Sc6YGaO12 (R-3)

This crystal was derived from Sc3AlO6 (R-3) by replacing Al by Y, then replacing 50% of the Y by Ga in an ordered pattern.

Method
Our DFT code relaxed the cell in r2SCAN, with our DFT code's soft PAW datasets, plane waves to 500 eV, Gaussian smearing of 0.02 eV. That geometry also served for the hybrid HSE06 (VASP). A copy was also relaxed with PBEsol (our DFT code).

Computing times, on virtual CPUs of a shared AMD EPYC server
Method | k-points | One run
r2SCAN (our DFT code) | 4×4×4 | 39 s on 1 CPU
PBEsol (our DFT code) | 4×4×4 | 25 s on 1 CPU
r2SCAN+D3(BJ) (our DFT code) | 4×4×4 | 27 s on 1 CPU
DD-RSH-CAM (our DFT code) | 2×2×2 | 44 s on 1 CPU
HSE06 (VASP) | 2×2×2 | not given
HSE06+BSE (VASP) | 3×3×3 | not given
One run is the wall time to compute the 20-atom cell from scratch, at fixed geometry with those k-points, plus any analysis of its bands, orbitals and charges, which differs between methods. One run of DD-RSH-CAM (our DFT code) leaves out the run for its permittivity. The time of a method with +BSE in its name includes its semilocal bands and screening, but not the run whose gap it borrows.

Structure
The crystal is trigonal (R-3). Its primitive cell in extended XYZ format, in Å:
20
Lattice="4.5219 2.6107 3.3936 -4.5219 2.6107 3.3936 0 -5.2215 3.3936" pbc="T T T"
O 3.953 -1.169 5.541
O -3.953 1.169 4.64
O -0.964 4.008 5.541
O 0.964 -4.008 4.64
O -2.989 -2.839 5.541
O 2.989 2.839 4.64
O -0.806 1.788 4.062
O 0.806 -1.788 6.119
O -1.145 -1.592 4.062
O 1.145 1.592 6.119
O 1.951 -0.195 4.062
O -1.951 0.195 6.119
Ga 0 0 0
Y 0 0 5.09
Sc -0.848 -3.169 5.44
Sc 0.848 3.169 4.741
Sc 3.169 0.85 5.44
Sc -3.169 -0.85 4.741
Sc -2.321 2.319 5.44
Sc 2.321 -2.319 4.741

Properties
Method | Band gap (eV) | Formation energy (eV/atom) | Volume per atom (Å³) | Mean static permittivity
r2SCAN | 4.85 | −3.611 | 12.02 | 15.2
HSE06 | 6.10 | n/a | n/a | n/a
PBEsol | 4.33 | −3.396 | 11.87 | 15.9

In r2SCAN the gap is indirect; the valence edge is mainly O p; the conduction edge is mainly Sc d. Excitons were added by the Bethe-Salpeter equation (HSE06+BSE, in VASP), on PBEsol bands moved rigidly to the gap of HSE06. In tests, such excitons' binding energies lay up to 35% above those of published calculations. The ions are held still. In a polar crystal their screening weakens the real binding, at times severalfold if it is well under 1 eV. The equation's k-mesh and limited bands can put its refractive index 5% off, or 10% near the absorption edge. HSE06's gap is often 1 to 3 eV too narrow in a wide-gap crystal, and about 1 eV in a thin film, which puts the excitons too low by as much, and an index up to 15% too high. In HSE06+BSE, the lowest direct exciton's binding energy is 0.81 eV, the lowest bright exciton's energy is 5.42 eV and the mean refractive index at 589 nm is 2.13. The binding energy counts from the smallest direct gap, and that exciton is bright.

Stability
At 0 K, r2SCAN finds no imaginary vibration at the zone centre. Its r2SCAN energy of mixing from Sc3YO6 and Sc3GaO6 in the R-3 structure is −20 meV/atom.